Monoclinic AlGa3Sn4S4 from first principles

AlGa3Sn4S4 was built from GaSnTe (R-3m) by replacing 25% of the Ga by Al in an ordered pattern, then replacing Te by S.

Method
The DFT code relaxed the cell in r2SCAN+rVV10, with the DFT code's soft PAW datasets, plane waves to 500 eV, Gaussian smearing of 0.1 eV. That geometry also served for the hybrid HSE06. A copy was also relaxed with rVV10.

Computing times, on virtual CPUs of a shared AMD EPYC server
Method | k-points | One run
r2SCAN+rVV10 | 7×4×3 | 1.8 min on 1 CPU
rVV10 | 7×4×3 | 84 s on 1 CPU
r2SCAN+rVV10+SOC | 7×4×3 | 1.7 min on 4 CPUs
HSE06 | 7×4×3 | 2 min on 4 CPUs
One run is the wall time to compute the 12-atom cell from scratch, at fixed geometry with those k-points, plus any analysis of its bands, orbitals and charges, which differs between methods.

An atom moved by 1.3 Å as the cell relaxed, so its bonds may not be those that it was built with. The cell's proportions changed by 49% as it relaxed. A machine-learned potential finds that this structure, once disturbed, distorts and gains at least 16 meV per atom. The formation energy's elemental references include the S8 molecule. HSE06 tends to make a metal's bands too wide and its moments too large, so a GGA is often nearer to measurement. The density of states is a broadened average over interpolated bands, and can be 20% or more from the value at the Fermi level itself.

Structure
The crystal is monoclinic (Pm). Its primitive cell in fractional coordinates:
a, b, c = 3.432, 6.118, 14.497 Å; α, β, γ = 106.61°, 90°, 90°
Al 0 0.7078 0.311
Ga 0.5 0.1993 0.2996
Ga 0 0.2997 0.6986
Ga 0.5 0.8048 0.6933
Sn 0 0.5409 0.1132
Sn 0.5 0.1105 0.1083
Sn 0 0.378 0.8915
Sn 0.5 0.9489 0.8855
S 0 0.917 0.6113
S 0.5 0.4174 0.6185
S 0 0.0875 0.3832
S 0.5 0.5883 0.3859

Properties
Method | Formation energy (eV/atom) | Volume per atom (Å³) | Density of states within 0.4 eV of E_F (states/eV per atom)
r2SCAN+rVV10 | −0.446 | 24.31 | 0.28
HSE06 | n/a | n/a | 0.24
rVV10 | −0.430 | 25.67 | 0.36

It has no band gap in r2SCAN+rVV10. It has none in HSE06 either.